Relaxed structures: PbS

In PbS, every Pb atom was replaced by Mg or Sr. Each began in the structure of PbS, and the atoms and the lattice relaxed within its symmetry.

MgS (Fm-3m), relaxed in vdW-DF-cx (SIESTA):
{"group": "Fm-3m", "cell": {"a": 5.244}, "sites": [["Mg", "4a", 0, 0, 0], ["S", "4b", 0, 0, 0.5]]}

SrS (Fm-3m), relaxed in vdW-DF-cx (SIESTA):
{"group": "Fm-3m", "cell": {"a": 6.011}, "sites": [["S", "4b", 0, 0, 0.5], ["Sr", "4a", 0, 0, 0]]}
